Orthorhombic CaGeF4 from first principles

The starting structure is a calculated one from the Alexandria database (agm002147996).

Method
PBEsol: plane-wave DFT (our DFT code), gave the structure
HSE06: hybrid DFT (our DFT code), at the PBEsol geometry
PET-MAD-S 1.6: machine-learned potential, relaxed for itself
r2SCAN: meta-GGA DFT (our DFT code), relaxed for itself

Computing times, on virtual CPUs of a shared AMD EPYC server
Method | k-points | One run
PBEsol (our DFT code) | 5×7×7 | 20 s on 1 CPU
r2SCAN (our DFT code) | 5×7×7 | 18 s on 1 CPU
HSE06 (our DFT code) | 3×4×4 | 31 s on 1 CPU
HISS (our DFT code) | 3×4×4 | 34 s on 1 CPU
RPA@r2SCAN (VASP) | n/a | not given
HSE06+BSE (VASP) | 7×9×9 | not given
PET-MAD-S 1.6 | n/a | under 1 s on 1 CPU
One run is the wall time to compute the 6-atom cell from scratch, at fixed geometry with those k-points, plus any analysis of its bands, orbitals and charges, which differs between methods. The time of a method with +BSE in its name includes its semilocal bands and screening, but not the run whose gap it borrows. The RPA's time for a cell covers about twenty starts of its program, on the primitive cell and several k-meshes, which count as one run.

Structure
The crystal is orthorhombic (Amm2). Its primitive cell in extended XYZ format, in Å:
6
Lattice="5.403 0 0 0 2.7418 2.7973 0 -2.7418 2.7973" pbc="T T T"
F 1.329 -1.29 4.118
F 4.074 1.29 4.118
F 4.074 -1.29 4.118
F 1.329 1.29 4.118
Ca 0 0 0
Ge 2.702 0 3.118

Ca has 8 F at 2.37 Å; Ge has 8 F at 2.13 to 2.69 Å.

Properties
Band gap (eV): PBEsol gives 3.81, HSE06 gives 5.18, r2SCAN gives 4.33
Formation energy (eV/atom): PBEsol gives −2.949, PET-MAD-S 1.6 gives −3.141, r2SCAN gives −3.113
Volume per atom (Å³): PBEsol gives 13.81, PET-MAD-S 1.6 gives 14.24, r2SCAN gives 14.08
Mean static permittivity: PBEsol gives 17.5, r2SCAN gives 15.6
Bulk modulus (GPa): PBEsol gives 63, PET-MAD-S 1.6 gives 67, r2SCAN gives 67
Harmonic-mean electron mass (m_e): PBEsol gives 0.572, r2SCAN gives 0.584
Harmonic-mean hole mass (m_e): r2SCAN gives 2.93

In PBEsol the gap is indirect; the valence edge is mainly F p and Ge s; the conduction edge is mainly Ge p. Excitons were added by the Bethe-Salpeter equation (HSE06+BSE, in VASP), on PBEsol bands moved rigidly to the gap of HSE06. In tests, such excitons' binding energies lay up to 35% above those of published calculations. The ions are held still. In a polar crystal their screening weakens the real binding, at times severalfold if it is well under 1 eV. The equation's k-mesh and limited bands can put its refractive index 5% off, or 10% near the absorption edge. HSE06's gap is often 1 to 3 eV too narrow in a wide-gap crystal, and about 1 eV in a thin film, which puts the excitons too low by as much, and an index up to 15% too high. In HSE06+BSE, the lowest direct exciton's binding energy is 1.37 eV, the lowest bright exciton's energy is 4.63 eV and the mean refractive index at 589 nm is 1.81. The binding energy counts from the smallest direct gap, and that exciton is bright.

Stability
At 0 K, PBEsol finds no imaginary vibration at the zone centre. The RPA's numerical error is about 5 meV per atom in a crystal with a clear gap and 15 in one without, or at times three times that, so it doesn't resolve smaller differences. In RPA@r2SCAN (VASP), at the PBEsol geometry and so with some strain energy, this crystal's formation energy from the elements is −3.017 eV/atom.